Crystal record: NiPbCl6 (R-3)

This crystal was derived from NiPbF6 (R-3) by replacing F by Cl.

r2SCAN: meta-GGA DFT (VASP), gave the structure
HSE06: hybrid DFT (VASP), relaxed for itself
PBEsol: plane-wave DFT (VASP), relaxed for itself
PBEsol+SOC: plane-wave DFT (VASP), at the r2SCAN geometry

Computing times, on virtual CPUs of a shared Intel Xeon server
Method | k-points | One run
r2SCAN (VASP) | 5×5×5 | not given
r2SCAN (GPAW) | 5×5×5 | 6.6 min on 8 CPUs
PBEsol (VASP) | 5×5×5 | not given
PBEsol+SOC (VASP) | 5×5×5 | not given
SCAN (GPAW) | 5×5×5 | 8.7 min on 2 CPUs
revPBE0 (VASP) | 3×3×3 | not given
HSE06 (VASP) | 3×3×3 | not given
One run is the wall time to compute the 8-atom cell from scratch, at fixed geometry with those k-points, plus any analysis of its bands, orbitals and charges, which differs between methods. Semilocal runs correct the energies, forces and stresses of HSE06 (VASP) for a coarse k-mesh, and a single run's time leaves them out.

The properties listed below are for a state with no moment on Ni. The HSE06 k-mesh is coarse, which can put its gap about 0.05 eV off.

The crystal is trigonal (R-3). Its primitive cell in POSCAR format:
NiPbCl6
1.0
3.0951 1.787 5.8221
-3.0951 1.787 5.8221
0 -3.5739 5.8221
Cl Ni Pb
6 1 1
Direct
0.1109 0.4736 0.6952
0.8891 0.5264 0.3048
0.4736 0.6952 0.1109
0.5264 0.3048 0.8891
0.6952 0.1109 0.4736
0.3048 0.8891 0.5264
0.5 0.5 0.5
0 0 0

Ni has 6 Cl at 2.23 Å; Pb has 6 Cl at 2.91 Å.

Property | r2SCAN | HSE06 | PBEsol | PBEsol+SOC
Band gap (eV) | 0.43 | 1.28 | 0.23 | 0.26
Formation energy (eV/atom) | −0.799 | −0.640 | −0.662 | n/a
Volume per atom (Å³) | 24.15 | 24.94 | 23.16 | n/a
Bulk modulus (GPa) | 29 | n/a | 29 | n/a
Harmonic-mean electron mass (m_e) | 0.733 | 0.729 | n/a | n/a
Harmonic-mean hole mass (m_e) | 1.43 | n/a | n/a | n/a
Shear modulus (GPa) | 12 | n/a | 11 | n/a

In r2SCAN the gap is indirect; the valence edge is mainly Cl p; the conduction edge is mainly Ni d and Cl p. revPBE0 typically makes a semiconductor's gap 0.6 eV too wide. The hybrid revPBE0 in the program VASP disagrees on the band gap, giving 1.90 eV.

At 0 K, PBEsol finds no imaginary vibration at the zone centre.